Crystal record: Zn3N2O8 (P21/c)

This crystal was modelled from Zn3P2O8 (P21/c) by replacing P by N.

VASP relaxed the cell in PBEsol, with PBE PAW potentials (N, O, Zn), a 520 eV cutoff, Gaussian smearing of 0.02 eV. That geometry also served for the hybrid PBE0@PBE (GPAW). A copy was also relaxed with the machine-learned potential MACE-MPA-0.

Computing times, on virtual CPUs of a shared server
Method | k-points | One run
PBEsol (VASP) | 5×2×3 | not given
SCAN (VASP) | 5×2×3 | not given
PBE0@PBE (GPAW) | 3×1×2 | 7.2 min on 6 CPUs
MACE-MPA-0 | n/a | under 1 s on 1 CPU
One run is the wall time to compute the 26-atom cell from scratch, at fixed geometry with those k-points, plus any analysis of its bands, orbitals and charges, which differs between methods.

The cell's proportions changed by 29% as it relaxed. A machine-learned potential finds that this structure, once disturbed, distorts and gains at least 23 meV per atom. The PBE0@PBE k-mesh misses a band edge, which was reached by a step of 0.14 eV along the PBEsol bands.

data_Zn3N2O8
_symmetry_space_group_name_H-M 'P21/c'
_symmetry_Int_Tables_number 14
_cell_length_a 4.628
_cell_length_b 8.828
_cell_length_c 7.767
_cell_angle_alpha 90
_cell_angle_beta 126.2
_cell_angle_gamma 90
loop_
_atom_site_label
_atom_site_fract_x
_atom_site_fract_y
_atom_site_fract_z
O1 0.7723 0.3296 0.2099
O2 0.0701 0.5888 0.1542
O3 0.3535 0.1674 0.1544
O4 0.3651 0.868 0.0043
N1 0.673 0.1795 0.1768
Zn1 0.1566 0.3623 0.1695
Zn2 0 0 0

Method | Band gap (eV) | Formation energy (eV/atom) | Volume per atom (Å³) | Bulk modulus (GPa)
PBEsol | 2.97 | −0.665 | 9.85 | n/a
PBE0@PBE | 5.92 | n/a | n/a | n/a
MACE-MPA-0 | n/a | −0.680 | 10.46 | 83

In PBEsol the gap is indirect; the valence edge is mainly O p and Zn d; the conduction edge is mainly Zn s and O s.

At 0 K, PBEsol finds it unstable, with imaginary vibration at the zone centre (down to 53i cm⁻¹).